Relaxed structures from a DFT study of interstitial W in BN (F-43m)

They can include metastable forms and reference structures, such as a clean host or a free molecule. Learned potentials proposed many of the starting structures, and made any amorphous part.

A periodic cell (B64N64W, charge -1, net moment 1 μB), relaxed in r2SCAN with forces of up to 0.23 eV/Å left:
129
Lattice="-7.2194 0 7.2194 0 7.2194 7.2194 -7.2194 7.2194 0" pbc="T T T"
B -1.787 1.777 0.034
B -5.399 5.394 0.027
B -7.206 7.204 0.008
B -3.566 3.561 0.089
B -1.799 3.6 1.838
B -7.22 5.406 1.823
B -3.608 5.408 1.826
B -9.019 7.208 1.822
B -5.41 7.209 1.817
B -7.205 9.019 1.832
N -2.717 2.698 2.717
N -4.518 4.505 2.719
N -6.321 6.309 2.721
N -8.122 8.113 2.721
B -3.611 0.052 3.582
B -7.223 3.6 3.624
B -3.618 3.602 3.619
B -0.09 3.576 3.616
B -9.01 5.399 3.631
B -5.421 5.409 3.621
B -1.819 5.411 3.622
B -7.22 7.214 3.621
B -3.608 7.205 3.624
B -9.05 9.005 3.624
B -5.384 8.986 3.623
N -4.526 2.703 4.518
N -6.323 4.505 4.524
N -2.726 4.507 4.522
N -8.124 6.311 4.525
N -4.52 6.31 4.523
N -9.939 8.119 4.516
N -6.326 8.107 4.522
N -8.188 9.877 4.52
B -7.216 1.79 5.43
B -5.422 3.602 5.43
B -1.844 3.599 5.438
B -7.223 5.407 5.431
B -3.619 5.412 5.43
B -0.097 5.421 5.445
B -9.029 7.225 5.421
B -5.424 7.218 5.426
B -1.804 7.202 5.431
B -10.845 9.013 5.423
B -7.267 8.975 5.425
B -8.952 3.545 5.485
B -3.588 8.945 5.466
B -6.027 10.959 5.687
B -10.57 5.288 5.759
N -6.316 2.697 6.333
N -4.527 4.512 6.327
N -6.333 6.318 6.319
N -2.72 6.316 6.332
N -11.742 8.111 6.315
N -8.154 8.105 6.322
N -4.519 8.103 6.34
N -9.957 9.919 6.331
N -8.096 4.494 6.357
N -9.866 6.37 6.372
N -6.433 9.802 6.392
N -8.212 11.738 6.366
B -7.216 3.601 7.243
B -5.431 5.427 7.219
B -1.839 5.408 7.247
B -10.844 7.226 7.242
B -7.241 7.222 7.219
B -3.619 7.226 7.221
B -12.638 9.016 7.235
B -9.049 9.024 7.23
B -5.432 9.017 7.222
B -10.846 10.829 7.24
B -7.247 10.844 7.243
B -8.995 5.405 7.275
N -8.109 2.692 8.15
N -6.358 4.521 8.105
N -8.141 6.322 8.128
N -4.523 6.364 8.08
N -13.533 8.112 8.137
N -9.945 8.122 8.128
N -6.346 8.14 8.108
N -2.703 8.111 8.139
N -11.744 9.934 8.141
N -8.156 9.93 8.141
N -4.521 9.912 8.136
N -9.944 11.734 8.134
N -8.122 13.527 8.135
N -9.886 4.492 8.186
N -11.734 6.33 8.154
N -6.324 11.724 8.155
B -5.449 3.667 9.015
B -7.268 5.419 9.014
B -3.615 5.448 8.985
B -9.047 7.22 9.033
B -5.444 7.282 8.97
B -10.843 9.009 9.026
B -7.243 9.037 9.026
B -3.619 9.031 9.023
B -9.031 10.83 9.028
B -5.425 10.826 9.036
N -11.869 11.949 9.713
N -6.458 6.411 9.844
N -8.15 4.506 9.928
N -9.935 6.311 9.938
N -11.733 8.091 9.917
N -8.142 8.126 9.925
N -4.523 8.171 9.884
N -9.872 9.876 9.888
N -6.333 9.93 9.93
N -8.127 11.723 9.939
N -9.926 13.53 9.939
N -13.527 9.939 9.958
B -5.36 5.785 10.476
B -7.271 7.245 10.831
B -8.996 8.978 10.845
B -5.432 9.034 10.823
B -10.59 10.477 10.972
N -11.862 13.761 11.523
N -8.158 6.332 11.74
N -6.359 8.148 11.727
N -11.575 9.671 11.688
N -9.894 8.07 11.756
N -8.095 9.893 11.755
N -13.888 11.635 11.826
N -9.761 11.645 11.822
W -11.85 11.705 11.754
B -5.449 7.242 12.586
N -13.531 13.525 13.523
N -8.112 8.103 13.557
N -9.896 9.882 13.585
N -11.523 11.791 13.797
